Relaxed structures: V2Pd3

In V2Pd3, one Pd atom in 15 (next to 4 Pd and 8 V) was replaced by Co, Ni or Pt. All runs used one cell of 25 atoms, in which the atoms and the lattice relaxed.

Co substituting for Pd (next to 4 Pd and 8 V) in V2Pd3 (I4/mmm), 1 in 15, relaxed in r2SCAN:
{"group": "I4/m", "cell": {"a": 6.002, "c": 19.275}, "sites": [["Co", "2a", 0, 0, 0], ["Pd", "4e", 0, 0, 0.1959], ["Pd", "8h", 0.1053, 0.3011, 0.5], ["Pd", "16i", 0.0993, 0.3008, 0.3061], ["V", "4e", 0, 0, 0.4006], ["V", "16i", 0.0972, 0.2898, 0.0973]]}

Co substituting for Pd (next to 4 Pd and 8 V) in V2Pd3 (I4/mmm), 1 in 15, relaxed in PBEsol:
{"group": "I4/m", "cell": {"a": 5.97, "c": 19.092}, "sites": [["Co", "2a", 0, 0, 0], ["Pd", "4e", 0, 0, 0.1959], ["Pd", "8h", 0.1051, 0.3011, 0.5], ["Pd", "16i", 0.0995, 0.3007, 0.3056], ["V", "4e", 0, 0, 0.4002], ["V", "16i", 0.0974, 0.2913, 0.0977]]}

Ni substituting for Pd (next to 4 Pd and 8 V) in V2Pd3 (I4/mmm), 1 in 15, relaxed in r2SCAN:
{"group": "I4/m", "cell": {"a": 5.991, "c": 19.373}, "sites": [["Ni", "2a", 0, 0, 0], ["Pd", "4e", 0, 0, 0.1959], ["Pd", "8h", 0.1073, 0.3017, 0.5], ["Pd", "16i", 0.0996, 0.3005, 0.3058], ["V", "4e", 0, 0, 0.4006], ["V", "16i", 0.0981, 0.2926, 0.0982]]}

Ni substituting for Pd (next to 4 Pd and 8 V) in V2Pd3 (I4/mmm), 1 in 15, relaxed in PBEsol:
{"group": "I4/m", "cell": {"a": 5.96, "c": 19.19}, "sites": [["Ni", "2a", 0, 0, 0], ["Pd", "4e", 0, 0, 0.1959], ["Pd", "8h", 0.1069, 0.3016, 0.5], ["Pd", "16i", 0.0997, 0.3004, 0.3054], ["V", "4e", 0, 0, 0.4003], ["V", "16i", 0.0983, 0.2939, 0.0985]]}

Pt substituting for Pd (next to 4 Pd and 8 V) in V2Pd3 (I4/mmm), 1 in 15, relaxed in r2SCAN:
{"group": "I4/m", "cell": {"a": 6.029, "c": 19.378}, "sites": [["Pd", "4e", 0, 0, 0.1952], ["Pd", "8h", 0.0992, 0.2991, 0.5], ["Pd", "16i", 0.0998, 0.3002, 0.3053], ["Pt", "2a", 0, 0, 0], ["V", "4e", 0, 0, 0.4001], ["V", "16i", 0.0995, 0.2978, 0.0995]]}

Pt substituting for Pd (next to 4 Pd and 8 V) in V2Pd3 (I4/mmm), 1 in 15, relaxed in PBEsol:
{"group": "I4/m", "cell": {"a": 5.996, "c": 19.199}, "sites": [["Pd", "4e", 0, 0, 0.1955], ["Pd", "8h", 0.0993, 0.2992, 0.5], ["Pd", "16i", 0.0999, 0.3002, 0.305], ["Pt", "2a", 0, 0, 0], ["V", "4e", 0, 0, 0.3999], ["V", "16i", 0.0996, 0.2983, 0.0998]]}
